Relaxed structures: NaInS2

In NaInS2, every S atom was replaced by O or Se. Each began in the structure of NaInS2, and the atoms and the lattice relaxed within its symmetry.

NaInS2 (I-42d), relaxed in HSE06 (VASP):
{"group": "I-42d", "cell": {"a": 6.394, "c": 10.516}, "sites": [["In", "4b", 0, 0, 0.5], ["Na", "4a", 0, 0, 0], ["S", "8d", 0.2101, 0.75, 0.625]]}

NaInO2 (I-42d), relaxed in r2SCAN (VASP):
{"group": "I-42d", "cell": {"a": 5.456, "c": 8.293}, "sites": [["In", "4b", 0, 0, 0.5], ["Na", "4a", 0, 0, 0], ["O", "8d", 0.212, 0.75, 0.625]]}

NaInO2 (I-42d), relaxed in PBEsol (GPAW):
{"group": "I-42d", "cell": {"a": 5.398, "c": 8.589}, "sites": [["In", "4b", 0, 0, 0.5], ["Na", "4a", 0, 0, 0], ["O", "8d", 0.2095, 0.75, 0.625]]}

NaInSe2 (I-42d), relaxed in r2SCAN (VASP):
{"group": "I-42d", "cell": {"a": 6.741, "c": 10.692}, "sites": [["In", "4b", 0, 0, 0.5], ["Na", "4a", 0, 0, 0], ["Se", "8d", 0.2152, 0.75, 0.625]]}

NaInSe2 (I-42d), held on the lattice of NaInS2, relaxed in r2SCAN (VASP):
{"group": "I-42d", "cell": {"a": 6.477, "c": 10.072}, "sites": [["In", "4b", 0, 0, 0.5], ["Na", "4a", 0, 0, 0], ["Se", "8d", 0.2292, 0.75, 0.625]]}

NaInSe2 (I-42d), held on the lattice of NaInS2, relaxed in PBEsol (GPAW):
{"group": "I-42d", "cell": {"a": 6.473, "c": 9.981}, "sites": [["In", "4b", 0, 0, 0.5], ["Na", "4a", 0, 0, 0], ["Se", "8d", 0.2286, 0.75, 0.625]]}

NaInSe2 (I-42d), held on the lattice of NaInS2, relaxed in HSE06 (VASP):
{"group": "I-42d", "cell": {"a": 6.395, "c": 10.509}, "sites": [["In", "4b", 0, 0, 0.5], ["Na", "4a", 0, 0, 0], ["Se", "8d", 0.2274, 0.75, 0.625]]}
